Relaxed structures: Sc4GeTe3

In Sc4GeTe3, one Ge atom in 4 was replaced by As, In or Sb. All runs used one cell of 32 atoms, in which the atoms and the lattice relaxed.

Sc4GeTe3 (Cmmm), relaxed in HSE06:
{"group": "Cmmm", "cell": {"a": 8.24, "b": 11.582, "c": 4.06}, "sites": [["Ge", "2c", 0, 0.5, 0.5], ["Sc", "4g", 0.2201, 0.5, 0], ["Sc", "4j", 0, 0.269, 0.5], ["Te", "2d", 0, 0, 0.5], ["Te", "4e", 0.25, 0.25, 0]]}

As substituting for Ge in Sc4GeTe3 (Cmmm), 1 in 4, relaxed in r2SCAN:
{"group": "Immm", "cell": {"a": 8.269, "b": 11.623, "c": 16.284}, "sites": [["As", "2b", 0, 0.5, 0.5], ["Ge", "2d", 0, 0.5, 0], ["Ge", "4j", 0, 0.5, 0.2499], ["Sc", "4g", 0, 0.2694, 0], ["Sc", "4h", 0, 0.2697, 0.5], ["Sc", "8l", 0, 0.2693, 0.2503], ["Sc", "8m", 0.2196, 0.5, 0.3741], ["Sc", "8m", 0.2204, 0.5, 0.125], ["Te", "2a", 0, 0, 0], ["Te", "2c", 0, 0, 0.5], ["Te", "4i", 0, 0, 0.2499], ["Te", "16o", 0.25, 0.2502, 0.3751]]}

As substituting for Ge in Sc4GeTe3 (Cmmm), 1 in 4, relaxed in PBEsol:
{"group": "Immm", "cell": {"a": 8.158, "b": 11.459, "c": 16.063}, "sites": [["As", "2b", 0, 0.5, 0.5], ["Ge", "2d", 0, 0.5, 0], ["Ge", "4j", 0, 0.5, 0.2499], ["Sc", "4g", 0, 0.2676, 0], ["Sc", "4h", 0, 0.2686, 0.5], ["Sc", "8l", 0, 0.2676, 0.2504], ["Sc", "8m", 0.2211, 0.5, 0.3746], ["Sc", "8m", 0.2224, 0.5, 0.1251], ["Te", "2a", 0, 0, 0], ["Te", "2c", 0, 0, 0.5], ["Te", "4i", 0, 0, 0.2498], ["Te", "16o", 0.2499, 0.2499, 0.1249]]}

As substituting for Ge in Sc4GeTe3 (Cmmm), 1 in 4, relaxed in HSE06:
{"group": "Immm", "cell": {"a": 8.241, "b": 11.576, "c": 16.214}, "sites": [["As", "2b", 0, 0.5, 0.5], ["Ge", "2d", 0, 0.5, 0], ["Ge", "4j", 0, 0.5, 0.2499], ["Sc", "4g", 0, 0.2692, 0], ["Sc", "4h", 0, 0.2703, 0.5], ["Sc", "8l", 0, 0.2692, 0.2505], ["Sc", "8m", 0.2188, 0.5, 0.3745], ["Sc", "8m", 0.2203, 0.5, 0.1251], ["Te", "2a", 0, 0, 0], ["Te", "2c", 0, 0, 0.5], ["Te", "4i", 0, 0, 0.2498], ["Te", "16o", 0.2499, 0.2497, 0.1249]]}

In substituting for Ge in Sc4GeTe3 (Cmmm), 1 in 4, relaxed in r2SCAN:
{"group": "Immm", "cell": {"a": 8.29, "b": 11.67, "c": 16.393}, "sites": [["Ge", "2d", 0, 0.5, 0], ["Ge", "4j", 0, 0.5, 0.2499], ["In", "2b", 0, 0.5, 0.5], ["Sc", "4g", 0, 0.2703, 0], ["Sc", "4h", 0, 0.2561, 0.5], ["Sc", "8l", 0, 0.2698, 0.2484], ["Sc", "8m", 0.2181, 0.5, 0.1242], ["Sc", "8m", 0.2322, 0.5, 0.3695], ["Te", "2a", 0, 0, 0], ["Te", "2c", 0, 0, 0.5], ["Te", "4i", 0, 0, 0.2535], ["Te", "16o", 0.2496, 0.25, 0.3748]]}

In substituting for Ge in Sc4GeTe3 (Cmmm), 1 in 4, relaxed in PBEsol:
{"group": "Immm", "cell": {"a": 8.173, "b": 11.499, "c": 16.169}, "sites": [["Ge", "2d", 0, 0.5, 0], ["Ge", "4j", 0, 0.5, 0.25], ["In", "2b", 0, 0.5, 0.5], ["Sc", "4g", 0, 0.2685, 0], ["Sc", "4h", 0, 0.254, 0.5], ["Sc", "8l", 0, 0.2679, 0.2483], ["Sc", "8m", 0.2202, 0.5, 0.1241], ["Sc", "8m", 0.2351, 0.5, 0.369], ["Te", "2a", 0, 0, 0], ["Te", "2c", 0, 0, 0.5], ["Te", "4i", 0, 0, 0.2544], ["Te", "16o", 0.2494, 0.2502, 0.3749]]}

In substituting for Ge in Sc4GeTe3 (Cmmm), 1 in 4, relaxed in HSE06:
{"group": "Immm", "cell": {"a": 8.261, "b": 11.626, "c": 16.327}, "sites": [["Ge", "2d", 0, 0.5, 0], ["Ge", "4j", 0, 0.5, 0.2501], ["In", "2b", 0, 0.5, 0.5], ["Sc", "4g", 0, 0.2707, 0], ["Sc", "4h", 0, 0.256, 0.5], ["Sc", "8l", 0, 0.2697, 0.248], ["Sc", "8m", 0.2174, 0.5, 0.1241], ["Sc", "8m", 0.2323, 0.5, 0.3698], ["Te", "2a", 0, 0, 0], ["Te", "2c", 0, 0, 0.5], ["Te", "4i", 0, 0, 0.2536], ["Te", "16o", 0.2493, 0.25, 0.3748]]}

Sb substituting for Ge in Sc4GeTe3 (Cmmm), 1 in 4, relaxed in r2SCAN:
{"group": "Immm", "cell": {"a": 8.288, "b": 11.676, "c": 16.394}, "sites": [["Ge", "2d", 0, 0.5, 0], ["Ge", "4j", 0, 0.5, 0.2494], ["Sb", "2b", 0, 0.5, 0.5], ["Sc", "4g", 0, 0.2707, 0], ["Sc", "4h", 0, 0.253, 0.5], ["Sc", "8l", 0, 0.2707, 0.2486], ["Sc", "8m", 0.2173, 0.5, 0.124], ["Sc", "8m", 0.2308, 0.5, 0.3661], ["Te", "2a", 0, 0, 0], ["Te", "2c", 0, 0, 0.5], ["Te", "4i", 0, 0, 0.2545], ["Te", "16o", 0.2496, 0.2504, 0.3748]]}

Sb substituting for Ge in Sc4GeTe3 (Cmmm), 1 in 4, relaxed in PBEsol:
{"group": "Immm", "cell": {"a": 8.171, "b": 11.508, "c": 16.175}, "sites": [["Ge", "2d", 0, 0.5, 0], ["Ge", "4j", 0, 0.5, 0.2492], ["Sb", "2b", 0, 0.5, 0.5], ["Sc", "4g", 0, 0.2691, 0], ["Sc", "4h", 0, 0.2526, 0.5], ["Sc", "8l", 0, 0.2686, 0.2487], ["Sc", "8m", 0.2198, 0.5, 0.1238], ["Sc", "8m", 0.2324, 0.5, 0.3664], ["Te", "2a", 0, 0, 0], ["Te", "2c", 0, 0, 0.5], ["Te", "4i", 0, 0, 0.2553], ["Te", "16o", 0.2496, 0.2504, 0.3749]]}

Sb substituting for Ge in Sc4GeTe3 (Cmmm), 1 in 4, relaxed in HSE06:
{"group": "Immm", "cell": {"a": 8.256, "b": 11.629, "c": 16.324}, "sites": [["Ge", "2d", 0, 0.5, 0], ["Ge", "4j", 0, 0.5, 0.2494], ["Sb", "2b", 0, 0.5, 0.5], ["Sc", "4g", 0, 0.2711, 0], ["Sc", "4h", 0, 0.2525, 0.5], ["Sc", "8l", 0, 0.2709, 0.2482], ["Sc", "8m", 0.2167, 0.5, 0.124], ["Sc", "8m", 0.2307, 0.5, 0.3658], ["Te", "2a", 0, 0, 0], ["Te", "2c", 0, 0, 0.5], ["Te", "4i", 0, 0, 0.255], ["Te", "16o", 0.2491, 0.2505, 0.3749]]}
